Computed properties of Cd2LaInSi (I4mm)

Cd2LaInSi was built from Mg2LaInSi (I4mm) by replacing Mg by Cd.

Method
Structure relaxed by r2SCAN in the program VASP. Also run on that structure: the hybrid HSE06 (VASP). Relaxed separately: PBEsol (Quantum ESPRESSO) and the machine-learned potential PET-MAD-S 1.6.

Computing times, on virtual CPUs of a shared AMD EPYC server
Method | k-points | One run
r2SCAN (VASP) | 9×9×9 | not given
r2SCAN (GPAW) | 9×9×9 | 5.8 min on 8 CPUs
PBEsol (Quantum ESPRESSO) | 9×9×9 | not given
SCAN (VASP) | 9×9×9 | not given
HSE06 (VASP) | 8×8×8 | not given
M06-SX (VASP) | 8×8×8 | not given
PET-MAD-S 1.6 | n/a | under 1 s on 1 CPU
One run is the wall time to compute the 5-atom cell from scratch, at fixed geometry with those k-points, plus any analysis of its bands, orbitals and charges, which differs between methods. HSE06 (VASP) takes its exact exchange from every second k-point along each axis. M06-SX (VASP) takes its exact exchange from every second k-point along each axis.

HSE06 tends to make a metal's bands too wide and its moments too large, so a GGA is often nearer to measurement. The density of states is a broadened average over interpolated bands, and can be 20% or more from the value at the Fermi level itself.

Properties
Formation energy (eV/atom): r2SCAN gives −0.359, PBEsol gives −0.325, PET-MAD-S 1.6 gives −0.376
Volume per atom (Å³): r2SCAN gives 23.92, PBEsol gives 22.95, PET-MAD-S 1.6 gives 23.49
Bulk modulus (GPa): PET-MAD-S 1.6 gives 69
Density of states at E_F (states/eV per atom): r2SCAN gives 0.51, HSE06 gives 0.42, PBEsol gives 0.53

It has no band gap in r2SCAN. It has none in HSE06 or M06-SX either.

Stability
At 0 K, PET-MAD-S 1.6 finds no imaginary vibration in a supercell of 40 atoms.

Structure
data_Cd2LaInSi
_symmetry_space_group_name_H-M 'I4mm'
_symmetry_Int_Tables_number 107
_cell_length_a 4.492
_cell_length_b 4.492
_cell_length_c 11.854
_cell_angle_alpha 90
_cell_angle_beta 90
_cell_angle_gamma 90
loop_
_atom_site_label
_atom_site_fract_x
_atom_site_fract_y
_atom_site_fract_z
Cd1 0 0.5 0.268
Si1 0 0 0.4042
In1 0 0 0.6207
La1 0 0 0.0018